Al7P2As5 (R3m)

Al7P2As5 was modelled from In7P2As5 (R3m; itself made from InAs by substitution) by replacing In by Al.

How was it computed?
VASP relaxed the cell in PBE, with PBE PAW potentials (Al, P, As), a 450 eV cutoff, Gaussian smearing of 0.02 eV. A copy was also relaxed with the machine-learned potential PET-OMat-S.

Computing times, on virtual CPUs of a shared server
Method | k-points | One run
PBE (VASP) | 8×8×8 | 4.7 min on 2 CPUs
PET-OMat-S | n/a | under 1 s on 1 CPU
One run is the wall time to compute the 14-atom cell from scratch, at fixed geometry with those k-points, plus any analysis of its bands, orbitals and charges, which differs between methods.

The formation energy's elemental references include orthorhombic P.

Where are the atoms?
The crystal is trigonal (R3m). Its primitive cell in extended XYZ format, in Å:
14
Lattice="-4.0065 0 0 2.0032 -3.4697 0 2.0032 1.1566 22.9061" pbc="T T T"
P 0 0 0.008
P 0 0 9.797
As 0 0 19.692
As 2.003 -1.157 16.364
As 0 -2.313 13.037
As -2.003 -1.157 6.575
As 0 -2.313 3.248
Al 0 0 22.173
Al 2.003 -1.157 18.843
Al 0 -2.313 15.515
Al 0 0 12.185
Al -2.003 -1.157 9.056
Al 0 -2.313 5.726
Al 0 0 2.396

What does the calculation predict?
Band gap (eV): PBE gives 1.42
Formation energy (eV/atom): PBE gives −0.522, PET-OMat-S gives −0.515
Volume per atom (Å³): PBE gives 22.74, PET-OMat-S gives 22.75
Bulk modulus (GPa): PET-OMat-S gives 71
Harmonic-mean electron mass (m_e): PBE gives 0.330
Harmonic-mean hole mass (m_e): PBE gives 0.27

In PBE the gap is indirect; the valence edge is mainly As p.

What is known of its stability?
At 0 K, PET-OMat-S finds no imaginary vibration in a supercell of 56 atoms.